Relaxed structures: W4S3Se5

In W4S3Se5, one S atom in 9 (site 2 of 3) was replaced by N or Br. All runs used one cell of 36 atoms, in which the atoms and the lattice relaxed.

N substituting for S (site 2 of 3) in W4S3Se5 (P3m1), 1 in 9, relaxed in PBE+D3(BJ) (VASP):
{"group": "P31m", "cell": {"a": 5.587, "c": 24.936}, "sites": [["N", "1a", 0, 0, 0.8267], ["S", "1a", 0, 0, 0.3127], ["S", "2b", "1/3", "2/3", 0.3127], ["S", "2b", "1/3", "2/3", 0.8058], ["S", "3c", 0, 0.6663, 0.561], ["Se", "1a", 0, 0, 0.4431], ["Se", "1a", 0, 0, 0.9404], ["Se", "2b", "1/3", "2/3", 0.4431], ["Se", "2b", "1/3", "2/3", 0.9335], ["Se", "3c", 0, 0.6658, 0.0582], ["Se", "3c", 0, 0.667, 0.1951], ["Se", "3c", 0, 0.6677, 0.6916], ["W", "1a", 0, 0, 0.1265], ["W", "1a", 0, 0, 0.6224], ["W", "2b", "1/3", "2/3", 0.1268], ["W", "2b", "1/3", "2/3", 0.6227], ["W", "3c", 0, 0.6667, 0.3742], ["W", "3c", 0, 0.6845, 0.8661]]}

Br substituting for S (site 2 of 3) in W4S3Se5 (P3m1), 1 in 9, relaxed in PBE+D3(BJ) (VASP):
{"group": "P31m", "cell": {"a": 5.603, "c": 25.182}, "sites": [["Br", "1a", 0, 0, 0.1977], ["S", "1a", 0, 0, 0.6875], ["S", "2b", "1/3", "2/3", 0.1891], ["S", "2b", "1/3", "2/3", 0.6874], ["S", "3c", 0, 0.3329, 0.4408], ["Se", "1a", 0, 0, 0.0617], ["Se", "1a", 0, 0, 0.5584], ["Se", "2b", "1/3", "2/3", 0.0574], ["Se", "2b", "1/3", "2/3", 0.5584], ["Se", "3c", 0, 0.3328, 0.9401], ["Se", "3c", 0, 0.3335, 0.8047], ["Se", "3c", 0, 0.3347, 0.3117], ["W", "1a", 0, 0, 0.3797], ["W", "1a", 0, 0, 0.8724], ["W", "2b", "1/3", "2/3", 0.38], ["W", "2b", "1/3", "2/3", 0.8725], ["W", "3c", 0, 0.3332, 0.6265], ["W", "3c", 0, 0.3469, 0.1271]]}
